Relaxed structures: InGa5AsSb5

In InGa5AsSb5, every Ga atom was replaced by B or Al. Each began in the structure of InGa5AsSb5, and the atoms and the lattice relaxed within its symmetry.

InB5AsSb5 (Cm), relaxed in PBE (VASP):
{"group": "Cm", "cell": {"a": 16.816, "b": 3.745, "c": 7.826, "beta": 103.46}, "sites": [["As", "2a", 0.2533, 0.5, 0.6144], ["B", "2a", 0.0002, 0, 0.5037], ["B", "2a", 0.1731, 0.5, 0.3657], ["B", "2a", 0.1816, 0.5, 0.8086], ["B", "2a", 0.3231, 0, 0.6478], ["B", "2a", 0.3256, 0, 0.1795], ["In", "2a", 0.0061, 0, 0.9981], ["Sb", "2a", 0.0929, 0, 0.3327], ["Sb", "2a", 0.0998, 0, 0.762], ["Sb", "2a", 0.2434, 0.5, 0.1336], ["Sb", "2a", 0.3849, 0, 0.9427], ["Sb", "2a", 0.416, 0, 0.4613]]}

Al5InAsSb5 (Cm), relaxed in PBE (VASP):
{"group": "Cm", "cell": {"a": 19.126, "b": 4.392, "c": 8.795, "beta": 103.3}, "sites": [["Al", "2a", 0.171, 0.5, 0.3523], ["Al", "2a", 0.1741, 0.5, 0.82], ["Al", "2a", 0.3244, 0, 0.6592], ["Al", "2a", 0.3309, 0, 0.1689], ["Al", "2a", 0.4978, 0.5, 0.502], ["As", "2a", 0.252, 0.5, 0.6233], ["In", "2a", 0.0027, 0, 0.9981], ["Sb", "2a", 0.0873, 0, 0.3085], ["Sb", "2a", 0.0908, 0, 0.7801], ["Sb", "2a", 0.2475, 0.5, 0.126], ["Sb", "2a", 0.4078, 0, 0.9503], ["Sb", "2a", 0.4137, 0, 0.4611]]}

Al5InAsSb5 (Cm), held on the lattice of InGa5AsSb5, relaxed in r2SCAN (VASP):
{"group": "Cm", "cell": {"a": 18.846, "b": 4.338, "c": 8.691, "beta": 103.34}, "sites": [["Al", "2a", 0.171, 0.5, 0.3524], ["Al", "2a", 0.1743, 0.5, 0.8201], ["Al", "2a", 0.324, 0, 0.6591], ["Al", "2a", 0.3312, 0, 0.1688], ["Al", "2a", 0.4977, 0.5, 0.5021], ["As", "2a", 0.252, 0.5, 0.6233], ["In", "2a", 0.0028, 0, 0.998], ["Sb", "2a", 0.0872, 0, 0.3082], ["Sb", "2a", 0.0909, 0, 0.7803], ["Sb", "2a", 0.2474, 0.5, 0.126], ["Sb", "2a", 0.408, 0, 0.95], ["Sb", "2a", 0.4136, 0, 0.4615]]}

Al5InAsSb5 (Cm), held on the lattice of InGa5AsSb5, relaxed in PBE (VASP):
{"group": "Cm", "cell": {"a": 19.084, "b": 4.397, "c": 8.81, "beta": 103.35}, "sites": [["Al", "2a", 0.171, 0.5, 0.3523], ["Al", "2a", 0.1741, 0.5, 0.8201], ["Al", "2a", 0.3244, 0, 0.6591], ["Al", "2a", 0.3309, 0, 0.1689], ["Al", "2a", 0.4979, 0.5, 0.502], ["As", "2a", 0.252, 0.5, 0.6234], ["In", "2a", 0.0026, 0, 0.9981], ["Sb", "2a", 0.0873, 0, 0.3084], ["Sb", "2a", 0.0908, 0, 0.7802], ["Sb", "2a", 0.2475, 0.5, 0.126], ["Sb", "2a", 0.4077, 0, 0.9503], ["Sb", "2a", 0.4137, 0, 0.4611]]}
